Mn3NiAl4 (Fmmm)

This crystal was built from Mn3CuAl4 (Pmmm) by replacing Cu by Ni, then rearranging the Mn and Ni atoms into a pattern of space group Fmmm.

VASP relaxed the cell in r2SCAN, with PBE PAW potentials (Al, Mn_pv, Ni), a 500 eV cutoff, Gaussian smearing of 0.1 eV. A copy was also relaxed with PBEsol (VASP) and the machine-learned potential PET-OMat-S.

Computing times, on virtual CPUs of a shared Intel Xeon server
Method | k-points | One run
r2SCAN (VASP) | 6×6×6 | not given
r2SCAN (GPAW) | 6×6×6 | 36 min on 8 CPUs
PBEsol (VASP) | 6×6×6 | not given
PET-OMat-S | n/a | under 1 s on 1 CPU
PBEsol+DMFT (w2dynamics) | 8×8×8 | not given
One run is the wall time to compute the 16-atom cell from scratch, at fixed geometry with those k-points, plus any analysis of its bands, orbitals and charges, which differs between methods. DMFT's k-points and times are for primitive cells, which can have fewer atoms, and one run covers its bands and all the iterations of its loop.

r2SCAN tends to overstate a metal's moments. The formation energy's elemental references include antiferromagnetic fcc Mn. The spins were started parallel, and another order may lie lower.

The crystal is orthorhombic (Fmmm). Its primitive cell in extended XYZ format, in Å:
16
Lattice="3.1109 -4.1378 -0.0104 3.1109 4.1378 0.0104 -3.1109 -0.0208 8.2447" pbc="T T T"
Al 1.555 2.069 0.005
Al 1.555 -2.069 -0.005
Al 1.406 2.059 4.128
Al 1.705 -2.079 4.117
Al 4.666 -0.005 2.073
Al 1.555 -0.005 2.073
Al -1.555 -0.016 6.172
Al 1.555 -0.016 6.172
Mn 0 0 0
Mn 3.111 0 0
Mn 3.111 2.064 2.107
Mn 0 -2.084 6.138
Mn 0 -0.138 4.122
Mn 3.111 0.117 4.123
Ni 3.111 -2.074 2.027
Ni 0 2.053 6.218

Method | Formation energy (eV/atom) | Spin moment per atom (μB) | Volume per atom (Å³) | Bulk modulus (GPa)
r2SCAN | −0.380 | 1.16 | 13.27 | n/a
PBEsol | −0.335 | 0.71 | 12.32 | n/a
PET-OMat-S | −0.363 | n/a | 12.71 | 117

It has no band gap in r2SCAN, and the states at the Fermi level are mainly Mn d. Dynamical mean-field theory (PBEsol+DMFT in w2dynamics; U = 6 eV and J = 0.76 eV on Mn d; U = 8.5 eV and J = 0.93 eV on Ni d) describes the paramagnet at 600 K. Such results depend on U and J. The paramagnet is a bad metal, in which d electrons of Mn scatter too strongly to form quasiparticles, so it has no mass enhancement. It has unscreened d moments of up to 2.5 μB.

At 0 K, PET-OMat-S finds no imaginary vibration in a supercell of 64 atoms. In r2SCAN another ordering, of space group C2/m, lies 4 meV/atom lower.